Crystal record: InScSe2 (P4/mmm)

This crystal was derived from InSbTe2 (P4mm) by replacing Te by Se, then replacing Sb by Sc.

r2SCAN: meta-GGA DFT (our DFT code), gave the structure
HSE06: hybrid DFT (our DFT code), at the r2SCAN geometry
PBEsol: plane-wave DFT (our DFT code), relaxed for itself
RPA@r2SCAN: random-phase approximation (VASP), at the r2SCAN geometry

Computing times, on virtual CPUs of a shared Intel Xeon server
Method | k-points | One run
r2SCAN (our DFT code) | 8×8×6 | 34 s on 1 CPU
r2SCAN (VASP) | 8×8×6 | not given
PBEsol (our DFT code) | 8×8×6 | 20 s on 1 CPU
revTPSS (VASP) | 8×8×6 | not given
HSE06 (our DFT code) | 8×8×6 | 66 s on 4 CPUs
RPA@r2SCAN (VASP) | n/a | not given
One run is the wall time to compute the 4-atom cell from scratch, at fixed geometry with those k-points, plus any analysis of its bands, orbitals and charges, which differs between methods. The RPA's time for a cell covers about twenty starts of its program, on the primitive cell and several k-meshes, which count as one run.

The RPA's numerical error is about 5 meV per atom in a crystal with a clear gap and 15 in one without, or at times three times that, so it doesn't resolve smaller differences. The Fermi velocity is from interpolated bands, which at times puts it 10 to 20% too low. HSE06 tends to make a metal's bands too wide and its moments too large, so a GGA is often nearer to measurement. The density of states is a broadened average over interpolated bands, and can be 20% or more from the value at the Fermi level itself.

The crystal is tetragonal (P4/mmm). Its primitive cell in JSON:
{"lattice_angstrom": [[4.0416, 0.0, 0.0], [0.0, 4.0416, 0.0], [0.0, 0.0, 5.7709]], "species": ["In", "Sc", "Se", "Se"], "fractional": [[0.0, 0.0, 0.997], [0.5, 0.5, 0.497], [0.0, 0.0, 0.497], [0.5, 0.5, 0.997]]}

At 0 K, PBEsol finds no imaginary vibration at the zone centre.

Property | Method and value
Formation energy (eV/atom) | r2SCAN gives −1.100, PBEsol gives −0.959, RPA@r2SCAN gives −1.060
Volume per atom (Å³) | r2SCAN gives 23.57, PBEsol gives 22.73
Bulk modulus (GPa) | PBEsol gives 64
Density of states at E_F (states/eV per atom) | r2SCAN gives 0.67, HSE06 gives 0.54, PBEsol gives 0.67
Shear modulus (GPa) | PBEsol gives 22
Debye temperature from elasticity (K) | PBEsol gives 228
Highest phonon at Γ (cm⁻¹) | PBEsol gives 169
Mean Fermi velocity (10⁵ m/s) | r2SCAN gives 4.8, HSE06 gives 5.6, PBEsol gives 5.1

It has no band gap in r2SCAN. It has none in HSE06 either.